Crystal record: ZrGe2N4 (R3m)

ZrGe2N4 was modelled from SnGe2N4 (R3m; itself made from Ge3N4 by substitution) by replacing Sn by Zr.

Method
We optimised the atoms and lattice with plane-wave PBEsol in VASP, keeping the symmetry. We then ran the hybrid HSE06@PBE (GPAW) and r2SCAN+rVV10 (VASP) on the result. For comparison we relaxed it with the machine-learned potential PET-OMat-S.

Computing times, on virtual CPUs of a shared server
Method | k-points | One run
PBEsol (VASP) | 5×5×5 | not given
r2SCAN+rVV10 (VASP) | 5×5×5 | not given
HSE06@PBE (GPAW) | 3×3×3 | 3 min on 4 CPUs
PET-OMat-S | n/a | 2.1 s on 1 CPU
One run is the wall time to compute the 14-atom cell from scratch, at fixed geometry with those k-points, plus any analysis of its bands, orbitals and charges, which differs between methods.

Properties
Band gap (eV): PBEsol gives 0.95, HSE06@PBE gives 1.97, r2SCAN+rVV10 gives 1.35
Formation energy (eV/atom): PBEsol gives −0.482, PET-OMat-S gives −0.362
Volume per atom (Å³): PBEsol gives 11.34, PET-OMat-S gives 11.68
Bulk modulus (GPa): PET-OMat-S gives 175
Harmonic-mean electron mass (m_e): PBEsol gives 0.150

In PBEsol the gap is nearly direct; the valence edge is mainly N p; the conduction edge is mainly Ge s and N s.

Stability
At 0 K, PET-OMat-S finds no imaginary vibration at the zone centre.

Structure
{"space_group": "R3m (No. 160, hexagonal axes)", "abc_angstrom": [6.028, 6.028, 15.135], "angles": [90, 90, 120], "sites": [["N", "9b", 0.3266, 0.1633, 0.0374], ["N", "3a", 0, 0, 0.3585], ["N", "9b", 0.1554, 0.3109, 0.2182], ["N", "3a", 0, 0, 0.8893], ["Ge", "9b", 0.3268, 0.1634, 0.2904], ["Ge", "3a", 0, 0, 0.7422], ["Zr", "3a", 0, 0, 0.1228], ["Zr", "3a", 0, 0, 0.4993]]}